NaAuPb (Fmmm)

The starting structure is that of Na2Au (I4/mcm), with half of the Na replaced by Pb in one ordered arrangement.

Structure relaxed by PBEsol in a DFT program. Also run on that structure: r2SCAN+rVV10+SOC. Relaxed separately: the machine-learned potential PET-OMAD-S.

Computing times, on virtual CPUs of a shared Intel Xeon (Granite Rapids) server
Method | k-points | One run
PBEsol | 9×9×9 | 2.4 min on 1 CPU
r2SCAN+rVV10+SOC | 9×9×9 | 8.4 min on 2 CPUs
PET-OMAD-S | n/a | under 1 s on 1 CPU
One run is the wall time to compute the 6-atom cell from scratch, at fixed geometry with those k-points, plus any analysis of its bands, orbitals and charges, which differs between methods.

The density of states is a broadened average over interpolated bands, and can be 20% or more from the value at the Fermi level itself. PBEsol: This metal's shear constants change too much with the k-mesh or smearing to give.

The crystal is orthorhombic, Fmmm (No. 69), with a = 5.616 Å, b = 9.762 Å, c = 10.523 Å. Its sites are Na 8h (0, 0.166, 0); Au 8f (1/4, 1/4, 1/4); Pb 8i (0, 0, 0.3441).

At 0 K, PBEsol finds no imaginary vibration at the zone centre.

Property | Method and value
Formation energy (eV/atom) | PBEsol gives −0.204, PET-OMAD-S gives −0.216
Volume per atom (Å³) | PBEsol gives 24.04, PET-OMAD-S gives 24.18
Bulk modulus (GPa) | PBEsol gives 42, PET-OMAD-S gives 43
Density of states at E_F (states/eV per atom) | PBEsol gives 0.35, r2SCAN+rVV10+SOC gives 0.28
Highest phonon at Γ (cm⁻¹) | PBEsol gives 164, PET-OMAD-S gives 161

It has no band gap in PBEsol.